SrRuN3 (Cmcm)

This crystal was built from CaFeN3 (Cmcm) by replacing Fe by Ru, then replacing Ca by Sr.

How was it computed?
VASP relaxed the cell in r2SCAN, with PBE PAW potentials (N, Sr_sv, Ru_pv), a 520 eV cutoff, Gaussian smearing of 0.1 eV. A copy was also relaxed with PBEsol (Quantum ESPRESSO) and the machine-learned potential MACE-MPA-0.

Computing times, on virtual CPUs of a shared Intel Xeon server
Method | k-points | One run
r2SCAN (VASP) | 9×9×6 | not given
r2SCAN (GPAW) | 9×9×6 | 16 min on 8 CPUs
PBEsol (Quantum ESPRESSO) | 9×9×6 | not given
HSE06 (VASP) | 8×8×6 | not given
MACE-MPA-0 | n/a | under 1 s on 1 CPU
PBEsol+DMFT (w2dynamics) | 10×6×10 | not given
One run is the wall time to compute the 10-atom cell from scratch, at fixed geometry with those k-points, plus any analysis of its bands, orbitals and charges, which differs between methods. HSE06 (VASP) takes its exact exchange from every second k-point along each axis. DMFT's k-points and times are for primitive cells, which can have fewer atoms, and one run covers its bands and all the iterations of its loop.

The density of states is a broadened average over interpolated bands, and can be 20% or more from the value at the Fermi level itself.

What does the calculation predict?
Formation energy (eV/atom): r2SCAN gives −0.341, PBEsol gives −0.339, MACE-MPA-0 gives −0.255
Volume per atom (Å³): r2SCAN gives 14.74, PBEsol gives 14.39, MACE-MPA-0 gives 15.26
Density of states at E_F (states/eV per atom): r2SCAN gives 0.36, PBEsol gives 0.37

It has no band gap in r2SCAN, and the states at the Fermi level are mainly Ru d and N p. It has none in HSE06 either. In GPAW, r2SCAN gives a formation energy of −0.300 eV/atom. Dynamical mean-field theory (PBEsol+DMFT in w2dynamics; U = 4.8 eV and J = 0.62 eV on Ru d; a static U of 6 eV on N p) describes the paramagnet at 600 K. Such results depend on U and J, and some true Mott insulators stay metals. The paramagnet is a Fermi liquid. It has a mass enhancement of 1.1 and no large unscreened d moment.

What is known of its stability?
At 0 K, MACE-MPA-0 finds almost no stiffness against one strain.

Where are the atoms?
The crystal is orthorhombic (Cmcm). Its primitive cell in fractional coordinates:
a, b, c = 6.641, 6.641, 5.738 Å; α, β, γ = 90°, 90°, 144.37°
N 0 0 0.5
N 0 0 0
N 0.4517 0.8547 0.75
N 0.5483 0.1453 0.25
N 0.8547 0.4517 0.25
N 0.1453 0.5483 0.75
Sr 0.6246 0.3754 0.75
Sr 0.3754 0.6246 0.25
Ru 0.9072 0.0928 0.75
Ru 0.0928 0.9072 0.25